Relaxed structures: AgMnSe2

In AgMnSe2, one Mn atom in 7 was replaced by Mg or Ga. All runs used one cell of 28 atoms, in which the atoms and the lattice relaxed.

AgMnSe2 (R3m), spin-polarized, not the ground state, relaxed in PBEsol:
{"group": "R3m", "cell": {"a": 3.688, "c": 20.832}, "sites": [["Ag", "3a", 0, 0, 0.0002], ["Mn", "3a", 0, 0, 0.8507], ["Se", "3a", 0, 0, 0.1201], ["Se", "3a", 0, 0, 0.5862]]}

Mg substituting for Mn in AgMnSe2 (R3m), 1 in 7, spin-polarized, not the ground state, relaxed in PBEsol:
{"group": "R3", "cell": {"a": 9.847, "c": 20.744}, "sites": [["Ag", "3a", 0, 0, 0.7123], ["Ag", "9b", 0.0364, 0.8042, 0.3795], ["Ag", "9b", 0.1447, 0.4454, 0.7157], ["Mg", "3a", 0, 0, 0.5614], ["Mn", "9b", 0.0505, 0.8092, 0.2331], ["Mn", "9b", 0.1396, 0.4276, 0.5641], ["Se", "3a", 0, 0, 0.2997], ["Se", "3a", 0, 0, 0.8341], ["Se", "9b", 0.0417, 0.808, 0.9652], ["Se", "9b", 0.0495, 0.7968, 0.4993], ["Se", "9b", 0.1322, 0.4196, 0.3049], ["Se", "9b", 0.1443, 0.4323, 0.836]]}

Mg substituting for Mn in AgMnSe2 (R3m), 1 in 7, spin-polarized, not the ground state, relaxed in r2SCAN:
{"group": "R3", "cell": {"a": 10.039, "c": 21.086}, "sites": [["Ag", "3a", 0, 0, 0.7141], ["Ag", "9b", 0.0468, 0.8047, 0.3798], ["Ag", "9b", 0.133, 0.4244, 0.7159], ["Mg", "3a", 0, 0, 0.5591], ["Mn", "9b", 0.0465, 0.8073, 0.232], ["Mn", "9b", 0.1416, 0.4275, 0.5644], ["Se", "3a", 0, 0, 0.3011], ["Se", "3a", 0, 0, 0.8348], ["Se", "9b", 0.0446, 0.8099, 0.9678], ["Se", "9b", 0.049, 0.7988, 0.4992], ["Se", "9b", 0.1385, 0.4252, 0.3025], ["Se", "9b", 0.1417, 0.4311, 0.8355]]}

Ga substituting for Mn in AgMnSe2 (R3m), 1 in 7, spin-polarized, not the ground state, relaxed in PBEsol:
{"group": "R3", "cell": {"a": 9.712, "c": 20.84}, "sites": [["Ag", "3a", 0, 0, 0.1394], ["Ag", "9b", 0.0482, 0.2718, 0.8066], ["Ag", "9b", 0.1533, 0.7502, 0.1448], ["Ga", "3a", 0, 0, 0.3191], ["Mn", "9b", 0.0447, 0.2326, 0.9544], ["Mn", "9b", 0.1416, 0.7111, 0.2895], ["Se", "3a", 0, 0, 0.0185], ["Se", "3a", 0, 0, 0.5517], ["Se", "9b", 0.0406, 0.224, 0.2309], ["Se", "9b", 0.0454, 0.2396, 0.6868], ["Se", "9b", 0.1273, 0.7241, 0.0257], ["Se", "9b", 0.1423, 0.7123, 0.5515]]}

Ga substituting for Mn in AgMnSe2 (R3m), 1 in 7, spin-polarized, not the ground state, relaxed in r2SCAN:
{"group": "R3", "cell": {"a": 10.009, "c": 21.158}, "sites": [["Ag", "3a", 0, 0, 0.718], ["Ag", "9b", 0.064, 0.8193, 0.3794], ["Ag", "9b", 0.126, 0.4142, 0.7156], ["Ga", "3a", 0, 0, 0.5467], ["Mn", "9b", 0.048, 0.8091, 0.2322], ["Mn", "9b", 0.1412, 0.4296, 0.5673], ["Se", "3a", 0, 0, 0.3032], ["Se", "3a", 0, 0, 0.8373], ["Se", "9b", 0.0456, 0.8077, 0.9712], ["Se", "9b", 0.052, 0.8055, 0.4985], ["Se", "9b", 0.1434, 0.4286, 0.8354], ["Se", "9b", 0.1492, 0.4375, 0.2988]]}
